Relaxed structures: LuTaO4

In LuTaO4, every Lu atom was replaced by Sc or Y. Each began in the structure of LuTaO4, and the atoms and the lattice relaxed within its symmetry.

LuTaO4 (P-4m2), unstable to distortion according to a learned potential, relaxed in LDA (VASP):
{"group": "P-4m2", "cell": {"a": 3.504, "c": 5.163}, "sites": [["Lu", "1c", 0.5, 0.5, 0.5], ["O", "2g", 0, 0.5, 0.2704], ["O", "2g", 0, 0.5, 0.8103], ["Ta", "1a", 0, 0, 0]]}

ScTaO4 (P-4m2), unstable to distortion according to a learned potential, relaxed in LDA (VASP):
{"group": "P-4m2", "cell": {"a": 3.462, "c": 5.079}, "sites": [["O", "2g", 0, 0.5, 0.2867], ["O", "2g", 0, 0.5, 0.8135], ["Sc", "1c", 0.5, 0.5, 0.5], ["Ta", "1a", 0, 0, 0]]}

YTaO4 (P-4m2), unstable to distortion according to a learned potential, relaxed in LDA (VASP):
{"group": "P-4m2", "cell": {"a": 3.533, "c": 5.274}, "sites": [["O", "2g", 0, 0.5, 0.2626], ["O", "2g", 0, 0.5, 0.8147], ["Ta", "1a", 0, 0, 0], ["Y", "1c", 0.5, 0.5, 0.5]]}

ScTaO4 (P-4m2), held on the lattice of LuTaO4, relaxed in LDA (VASP):
{"group": "P-4m2", "cell": {"a": 3.504, "c": 5.163}, "sites": [["O", "2g", 0, 0.5, 0.2918], ["O", "2g", 0, 0.5, 0.8219], ["Sc", "1c", 0.5, 0.5, 0.5], ["Ta", "1a", 0, 0, 0]]}
